Relaxed structures: HfN

Biaxial strain was applied to HfN in the (0001) plane. Positive strain is tensile. The atoms and the rest of the lattice relaxed, so that the only stress is the imposed one.

HfN (P63/mmc), -1% biaxial strain in the (0001) plane, relaxed in PBEsol (GPAW):
{"group": "P6_3/mmc", "cell": {"a": 3.099, "c": 5.427}, "sites": [["Hf", "2c", "1/3", "2/3", 0.25], ["N", "2a", 0, 0, 0]]}

HfN (P63/mmc), -0.5% biaxial strain in the (0001) plane, relaxed in PBEsol (GPAW):
{"group": "P6_3/mmc", "cell": {"a": 3.115, "c": 5.413}, "sites": [["Hf", "2c", "1/3", "2/3", 0.25], ["N", "2a", 0, 0, 0]]}

HfN (P63/mmc), +0.5% biaxial strain in the (0001) plane, relaxed in PBEsol (GPAW):
{"group": "P6_3/mmc", "cell": {"a": 3.146, "c": 5.388}, "sites": [["Hf", "2c", "1/3", "2/3", 0.25], ["N", "2a", 0, 0, 0]]}

HfN (P63/mmc), +1% biaxial strain in the (0001) plane, relaxed in PBEsol (GPAW):
{"group": "P6_3/mmc", "cell": {"a": 3.162, "c": 5.376}, "sites": [["Hf", "2c", "1/3", "2/3", 0.25], ["N", "2a", 0, 0, 0]]}

HfN (P63/mmc), +1% biaxial strain in the (0001) plane, other dimensions held, relaxed in PBEsol (GPAW):
{"group": "P6_3/mmc", "cell": {"a": 3.162, "c": 5.4}, "sites": [["Hf", "2c", "1/3", "2/3", 0.25], ["N", "2a", 0, 0, 0]]}
